Relaxed structures: Si6Ge5Sn

In Si6Ge5Sn, one Si atom in 18 (site 3 of 6) was replaced by B or Co. All runs used one cell of 36 atoms, in which the atoms and the lattice relaxed.

Si6Ge5Sn (P3m1), relaxed in PBEsol (VASP):
{"group": "P3m1", "cell": {"a": 3.964, "c": 19.529}, "sites": [["Ge", "1a", 0, 0, 0.1174], ["Ge", "1a", 0, 0, 0.2419], ["Ge", "1a", 0, 0, 0.6282], ["Ge", "1b", "1/3", "2/3", 0.0744], ["Ge", "1c", "2/3", "1/3", 0.9118], ["Si", "1a", 0, 0, 0.7514], ["Si", "1b", "1/3", "2/3", 0.4678], ["Si", "1b", "1/3", "2/3", 0.5883], ["Si", "1b", "1/3", "2/3", 0.9517], ["Si", "1c", "2/3", "1/3", 0.4306], ["Si", "1c", "2/3", "1/3", 0.7884], ["Sn", "1c", "2/3", "1/3", 0.298]]}

B substituting for Si (site 3 of 6) in Si6Ge5Sn (P3m1), 1 in 18, relaxed in PBEsol (VASP):
{"group": "P31m", "cell": {"a": 6.795, "c": 19.466}, "sites": [["B", "1a", 0, 0, 0.5883], ["Ge", "1a", 0, 0, 0.0728], ["Ge", "2b", "1/3", "2/3", 0.0729], ["Ge", "3c", 0, 0.3, 0.6227], ["Ge", "3c", 0, 0.3337, 0.1174], ["Ge", "3c", 0, 0.3357, 0.2421], ["Ge", "3c", 0, 0.6655, 0.9087], ["Si", "1a", 0, 0, 0.4833], ["Si", "1a", 0, 0, 0.9493], ["Si", "2b", "1/3", "2/3", 0.4707], ["Si", "2b", "1/3", "2/3", 0.591], ["Si", "2b", "1/3", "2/3", 0.95], ["Si", "3c", 0, 0.3304, 0.7466], ["Si", "3c", 0, 0.6652, 0.7849], ["Si", "3c", 0, 0.6725, 0.4364], ["Sn", "3c", 0, 0.67, 0.3035]]}

Co substituting for Si (site 3 of 6) in Si6Ge5Sn (P3m1), 1 in 18, relaxed in PBEsol (VASP):
{"group": "P31m", "cell": {"a": 6.852, "c": 19.413}, "sites": [["Co", "1a", 0, 0, 0.5915], ["Ge", "1a", 0, 0, 0.0737], ["Ge", "2b", "1/3", "2/3", 0.0739], ["Ge", "3c", 0, 0.3193, 0.6231], ["Ge", "3c", 0, 0.3333, 0.2427], ["Ge", "3c", 0, 0.3335, 0.1175], ["Ge", "3c", 0, 0.666, 0.9098], ["Si", "1a", 0, 0, 0.4795], ["Si", "1a", 0, 0, 0.95], ["Si", "2b", "1/3", "2/3", 0.4691], ["Si", "2b", "1/3", "2/3", 0.5893], ["Si", "2b", "1/3", "2/3", 0.9505], ["Si", "3c", 0, 0.331, 0.748], ["Si", "3c", 0, 0.6662, 0.7856], ["Si", "3c", 0, 0.6706, 0.435], ["Sn", "3c", 0, 0.6677, 0.3015]]}
